Relaxed structures: Hf2N2S

In Hf2N2S, every S atom was replaced by O, Se or Te. Each began in the structure of Hf2N2S, and the atoms and the lattice relaxed within its symmetry.

Hf2N2S (P-3m1), relaxed in TPSS (VASP):
{"group": "P-3m1", "cell": {"a": 3.581, "c": 6.421}, "sites": [["Hf", "2d", "1/3", "2/3", 0.2961], ["N", "2d", "1/3", "2/3", 0.6348], ["S", "1a", 0, 0, 0]]}

Hf2N2O (P-3m1), unstable to distortion according to a learned potential, relaxed in r2SCAN (VASP):
{"group": "P-3m1", "cell": {"a": 3.489, "c": 5.561}, "sites": [["Hf", "2d", "1/3", "2/3", 0.2642], ["N", "2d", "1/3", "2/3", 0.6534], ["O", "1a", 0, 0, 0]]}

Hf2N2O (P-3m1), unstable to distortion according to a learned potential, relaxed in PBEsol (VASP):
{"group": "P-3m1", "cell": {"a": 3.486, "c": 5.489}, "sites": [["Hf", "2d", "1/3", "2/3", 0.2628], ["N", "2d", "1/3", "2/3", 0.6542], ["O", "1a", 0, 0, 0]]}

Hf2N2O (P-3m1), unstable to distortion according to a learned potential, relaxed in TPSS (VASP):
{"group": "P-3m1", "cell": {"a": 3.511, "c": 5.539}, "sites": [["Hf", "2d", "1/3", "2/3", 0.2624], ["N", "2d", "1/3", "2/3", 0.6551], ["O", "1a", 0, 0, 0]]}

Hf2N2Se (P-3m1), relaxed in TPSS (VASP):
{"group": "P-3m1", "cell": {"a": 3.613, "c": 6.644}, "sites": [["Hf", "2d", "1/3", "2/3", 0.3048], ["N", "2d", "1/3", "2/3", 0.6314], ["Se", "1a", 0, 0, 0]]}

Hf2N2Te (P-3m1), relaxed in PBEsol (VASP):
{"group": "P-3m1", "cell": {"a": 3.627, "c": 6.991}, "sites": [["Hf", "2d", "1/3", "2/3", 0.3201], ["N", "2d", "1/3", "2/3", 0.6263], ["Te", "1a", 0, 0, 0]]}

Hf2N2Te (P-3m1), relaxed in TPSS (VASP):
{"group": "P-3m1", "cell": {"a": 3.659, "c": 7.062}, "sites": [["Hf", "2d", "1/3", "2/3", 0.32], ["N", "2d", "1/3", "2/3", 0.6262], ["Te", "1a", 0, 0, 0]]}

Hf2N2Se (P-3m1), held on the lattice of Hf2N2S, relaxed in r2SCAN (VASP):
{"group": "P-3m1", "cell": {"a": 3.569, "c": 6.402}, "sites": [["Hf", "2d", "1/3", "2/3", 0.302], ["N", "2d", "1/3", "2/3", 0.6332], ["Se", "1a", 0, 0, 0]]}

Hf2N2Se (P-3m1), held on the lattice of Hf2N2S, relaxed in PBEsol (VASP):
{"group": "P-3m1", "cell": {"a": 3.553, "c": 6.344}, "sites": [["Hf", "2d", "1/3", "2/3", 0.3012], ["N", "2d", "1/3", "2/3", 0.6343], ["Se", "1a", 0, 0, 0]]}

Hf2N2Se (P-3m1), held on the lattice of Hf2N2S, relaxed in TPSS (VASP):
{"group": "P-3m1", "cell": {"a": 3.581, "c": 6.422}, "sites": [["Hf", "2d", "1/3", "2/3", 0.3017], ["N", "2d", "1/3", "2/3", 0.634], ["Se", "1a", 0, 0, 0]]}
